Crystal record: InSc2Al4N7 (R3m)

InSc2Al4N7 was built from InGa2Al4N7 (R3m; itself made from AlN by substitution) by replacing Ga by Sc.

How was it computed?
The geometry is from r2SCAN (VASP, 520 eV cutoff) under symmetry constraints. Single-point runs followed with the hybrid HSE06 (VASP). Values from PBEsol (VASP) follow a separate relaxation.

Computing times, on virtual CPUs of a shared Intel Xeon server
Method | k-points | One run
r2SCAN (VASP) | 9×9×9 | 6 min on 4 CPUs
PBEsol (VASP) | 9×9×9 | 4.3 min on 2 CPUs
rSCAN (VASP) | 9×9×9 | 12 min on 4 CPUs
r2SCAN-L (VASP) | 9×9×9 | 3.8 min on 4 CPUs
HSE06 (VASP) | 5×5×5 | 44 min on 16 CPUs
One run is the wall time to compute the 14-atom cell from scratch, at fixed geometry with those k-points, plus any analysis of its bands, orbitals and charges, which differs between methods.

Where are the atoms?
The crystal is trigonal, R3m (No. 160, hexagonal axes), with a = 3.243 Å, c = 56.604 Å. Its sites are N 3a (0, 0, 0.3153), 3a (0, 0, 0.6049), 3a (0, 0, 0.8943), 3a (0, 0, 0.1843), 3a (0, 0, 0.4629), 3a (0, 0, 0.7529), 3a (0, 0, 0.0339); Al 3a (0, 0, 0.2821), 3a (0, 0, 0.5715), 3a (0, 0, 0.8609), 3a (0, 0, 0.4300); Sc 3a (0, 0, 0.9965), 3a (0, 0, 0.7151); In 3a (0, 0, 0.1456). Sc has 4 N at 2.04 to 2.14 Å; Al has 4 N at 1.86 to 1.97 Å; In has 4 N at 2.08 to 2.19 Å.

What is known of its stability?
At 0 K, the machine-learned potential PET-MAD-S 1.6 finds no imaginary vibration in a supercell of 56 atoms.

What does the calculation predict?
Property | r2SCAN | HSE06 | PBEsol
Band gap (eV) | 1.98 | 2.68 | 1.53
Formation energy (eV/atom) | −1.391 | n/a | −1.256
Volume per atom (Å³) | 12.27 | n/a | 12.22
Harmonic-mean electron mass (m_e) | 0.421 | n/a | 0.375
Harmonic-mean hole mass (m_e) | 0.76 | n/a | 0.72

In r2SCAN the gap is direct; the valence edge is mainly N p; the conduction edge is mainly N s and N p.